Computed properties of TaNbCo (P4/nbm)

This crystal was derived from Ta2Co (I4/mcm) by making a 2 + 2 superlattice of Ta and Nb (001) planes.

How was it computed?
r2SCAN: meta-GGA DFT (our DFT code), gave the structure
HSE06: hybrid DFT (our DFT code), at the r2SCAN geometry
PBEsol: plane-wave DFT (our DFT code), relaxed for itself
PET-OMat-S: machine-learned potential, relaxed for itself

Computing times, on virtual CPUs of a shared Intel Xeon server
Method | k-points | One run
r2SCAN (our DFT code) | 5×5×3 | 1.7 min on 2 CPUs
r2SCAN (GPAW) | 5×5×3 | not given
PBEsol (our DFT code) | 5×5×3 | 2.2 min on 1 CPU
r2SCAN+rVV10 (our DFT code) | 5×5×3 | 87 s on 2 CPUs
HSE06 (our DFT code) | 5×5×3 | 2.3 min on 12 CPUs
PET-OMat-S | n/a | under 1 s on 1 CPU
One run is the wall time to compute the 24-atom cell from scratch, at fixed geometry with those k-points, plus any analysis of its bands, orbitals and charges, which differs between methods.

The properties listed below are for a state with no moment on Co. HSE06 tends to make a metal's bands too wide and its moments too large, so a GGA is often nearer to measurement. The density of states is a broadened average over interpolated bands, and can be 20% or more from the value at the Fermi level itself.

Where are the atoms?
Tetragonal, P4/nbm (No. 125, origin choice 1), with a = 6.077 Å, c = 9.977 Å
Co 2a (0, 0, 0), 2b (0, 0, 1/2), 4g (0, 0, 0.250)
Nb 8m (0.341, 0.159, 0.126)
Ta 8m (0.163, 0.337, 0.376)

What does the calculation predict?
Property | Method and value
Formation energy (eV/atom) | r2SCAN gives −0.149, PBEsol gives −0.233, PET-OMat-S gives −0.199
Volume per atom (Å³) | r2SCAN gives 15.35, PBEsol gives 15.08, PET-OMat-S gives 15.62
Bulk modulus (GPa) | PBEsol gives 227, PET-OMat-S gives 204
Density of states within 0.4 eV of E_F (states/eV per atom) | r2SCAN gives 0.90, HSE06 gives 0.66, PBEsol gives 0.96
Shear modulus (GPa) | PBEsol gives 78, PET-OMat-S gives 62
Debye temperature from elasticity (K) | PBEsol gives 342, PET-OMat-S gives 308

It has no band gap in r2SCAN, and the states at the Fermi level are mainly Nb d, Ta d and Co d. It has none in HSE06 either.

What is known of its stability?
At 0 K, PBEsol finds no imaginary vibration at the zone centre.